Crystal record: NaAlPb2O6 (R3)

The starting structure is a calculated one from the Alexandria database (agm004951762).

The geometry is from HSE06 (our DFT code, 420 eV cutoff) under symmetry constraints. Values from r2SCAN (our DFT code) and the machine-learned potential MACE-MPA-0 follow a separate relaxation.

Computing times, on virtual CPUs of a shared AMD EPYC server
Method | k-points | One run
HSE06 (our DFT code) | 6×6×6 | 85 s on 2 CPUs
r2SCAN (our DFT code) | 6×6×6 | 44 s on 1 CPU
TASK (VASP) | 6×6×6 | not given
SCAN (VASP) | 6×6×6 | not given
DSH (our DFT code) | 3×3×3 | 35 s on 1 CPU
MACE-MPA-0 | n/a | under 1 s on 1 CPU
One run is the wall time to compute the 10-atom cell from scratch, at fixed geometry with those k-points, plus any analysis of its bands, orbitals and charges, which differs between methods. One run of DSH (our DFT code) leaves out the run for its permittivity.

Spin-orbit coupling is left out of the properties listed below, though the crystal holds Pb.

data_NaAlPb2O6
_symmetry_space_group_name_H-M 'R3'
_symmetry_Int_Tables_number 146
_cell_length_a 5.383
_cell_length_b 5.383
_cell_length_c 14.46
_cell_angle_alpha 90
_cell_angle_beta 90
_cell_angle_gamma 120
loop_
_atom_site_label
_atom_site_fract_x
_atom_site_fract_y
_atom_site_fract_z
O1 0.0327 0.3455 0.1183
O2 0.3178 0.3866 0.2716
Na1 0 0 0.9987
Al1 0 0 0.5174
Pb1 0 0 0.2148
Pb2 0 0 0.7223

Na has 6 O at 2.22 to 2.48 Å; Al has 6 O at 1.93 to 1.94 Å; Pb has 6 O at 2.09 to 2.26 Å.

At 0 K, HSE06 finds no imaginary vibration at the zone centre.

Property | HSE06 | r2SCAN | MACE-MPA-0
Band gap (eV) | 1.82 | 1.00 | n/a
Formation energy (eV/atom) | −1.474 | −1.679 | −1.642
Volume per atom (Å³) | 12.09 | 12.19 | 12.81
Bulk modulus (GPa) | n/a | n/a | 100
Harmonic-mean electron mass (m_e) | n/a | 0.282 | n/a
Shear modulus (GPa) | n/a | n/a | 56

In HSE06 the gap is indirect. The hybrid DSH in our DFT code disagrees on the band gap, giving 2.53 eV.